Tetragonal Ti3FeIr2 from first principles

The starting structure is a calculated one from the Alexandria database (agm003435862).

How was it computed?
Structure relaxed by r2SCAN in our DFT code. Also run on that structure: the hybrid HSE06 (our DFT code). Relaxed separately: PBEsol (our DFT code) and the machine-learned potential PET-OMat-S.

Computing times, on virtual CPUs of a shared AMD EPYC server
Method | k-points | One run
r2SCAN (our DFT code) | 12×12×4 | 35 s on 1 CPU
r2SCAN (VASP) | 12×12×4 | not given
PBEsol (our DFT code) | 12×12×4 | 23 s on 1 CPU
r2SCAN+SOC (VASP) | 12×12×4 | not given
r2SCAN+rVV10 (our DFT code) | 12×12×4 | 27 s on 1 CPU
HLE17 (VASP) | 12×12×4 | not given
HSE06 (our DFT code) | 11×11×4 | 36 s on 6 CPUs
HSE12 (our DFT code) | 11×11×4 | 35 s on 6 CPUs
PET-OMat-S | n/a | under 1 s on 1 CPU
PBEsol+DMFT (w2dynamics) | 12×12×4 | not given
One run is the wall time to compute the 6-atom cell from scratch, at fixed geometry with those k-points, plus any analysis of its bands, orbitals and charges, which differs between methods. DMFT's k-points and times are for primitive cells, which can have fewer atoms, and one run covers its bands and all the iterations of its loop.

The properties listed below are for a state with no moment on Fe. HSE06 tends to make a metal's bands too wide and its moments too large, so a GGA is often nearer to measurement. The density of states is a broadened average over interpolated bands, and can be 20% or more from the value at the Fermi level itself.

Where are the atoms?
The crystal is tetragonal (P4/mmm). Its primitive cell in POSCAR format:
Ti3FeIr2
1.0
2.9381 0 0
0 2.9381 0
0 0 9.8513
Ti Fe Ir
3 1 2
Direct
0 0 0
0 0 0.349
0 0 0.651
0.5 0.5 0.5
0.5 0.5 0.1828
0.5 0.5 0.8172

What does the calculation predict?
Property | Method and value
Formation energy (eV/atom) | r2SCAN gives −0.696, PBEsol gives −0.719, PET-OMat-S gives −0.709
Volume per atom (Å³) | r2SCAN gives 14.17, PBEsol gives 13.89, PET-OMat-S gives 14.39
Bulk modulus (GPa) | PBEsol gives 233, PET-OMat-S gives 199
Density of states at E_F (states/eV per atom) | r2SCAN gives 0.65, HSE06 gives 0.39, PBEsol gives 0.77
Shear modulus (GPa) | PBEsol gives 90, PET-OMat-S gives 75
Debye temperature from elasticity (K) | PBEsol gives 387, PET-OMat-S gives 354
Highest phonon at Γ (cm⁻¹) | PBEsol gives 323, PET-OMat-S gives 303

It has no band gap in r2SCAN. It has none in HSE06 or HSE12 either. HLE17 in the program VASP disagrees on the density of states at E_F, giving 0.99 states/eV per atom. Dynamical mean-field theory (PBEsol+DMFT in w2dynamics; U = 6.6 eV and J = 0.82 eV on Fe d; U = 3.7 eV and J = 0.57 eV on Ti d) describes the paramagnet at 600 K. Such results depend on U and J. The paramagnet is a Fermi liquid. It has a mass enhancement of 1.2 and no large unscreened d moment.

What is known of its stability?
At 0 K, PBEsol finds no imaginary vibration at the zone centre.